Monoclinic HfSnS3O from first principles

This crystal was modelled from HfTiO4 (P-421m; itself made from TiO2 by substitution) by replacing Ti by Sn, then replacing 75% of the O by S in an ordered pattern.

r2SCAN: meta-GGA DFT (VASP), gave the structure
PBE: plane-wave DFT (VASP), relaxed for itself
SevenNet-l3i5: machine-learned potential, relaxed for itself

Computing times, on virtual CPUs of a shared server
Method | k-points | One run
r2SCAN (VASP) | 7×7×5 | 5.1 min on 8 CPUs
PBE (VASP) | 7×7×5 | 3.5 min on 4 CPUs
SevenNet-l3i5 | n/a | under 1 s on 1 CPU
One run is the wall time to compute the 12-atom cell from scratch, at fixed geometry with those k-points, plus any analysis of its bands, orbitals and charges, which differs between methods.

The formation energy's elemental references include the S8 molecule.

{"space_group": "Cm (No. 8)", "abc_angstrom": [8.112, 8.478, 7.304], "angles": [90, 94.61, 90], "sites": [["S", "4b", 0.4979, 0.3055, 0.1261], ["S", "2a", 0.304, 0, 0.8741], ["O", "2a", 0.6796, 0, 0.8547], ["S", "4b", 0.4933, 0.3038, 0.6252], ["O", "2a", 0.3003, 0, 0.4329], ["S", "2a", 0.6986, 0, 0.3765], ["Sn", "2a", 0.9373, 0, 0.8711], ["Sn", "2a", 0.5437, 0, 0.084], ["Hf", "2a", 0.0655, 0, 0.3844], ["Hf", "2a", 0.4886, 0, 0.6198]]}

Property | Method and value
Band gap (eV) | r2SCAN gives 0.69, PBE gives 0.31
Formation energy (eV/atom) | r2SCAN gives −1.413, PBE gives −1.209, SevenNet-l3i5 gives −1.225
Volume per atom (Å³) | r2SCAN gives 20.86, PBE gives 21.55, SevenNet-l3i5 gives 21.35
Harmonic-mean electron mass (m_e) | r2SCAN gives 0.425, PBE gives 0.400

In r2SCAN the gap is indirect; the valence edge is mainly S p; the conduction edge is mainly Hf d and Sn s.

At 0 K, SevenNet-l3i5 finds it unstable against strain.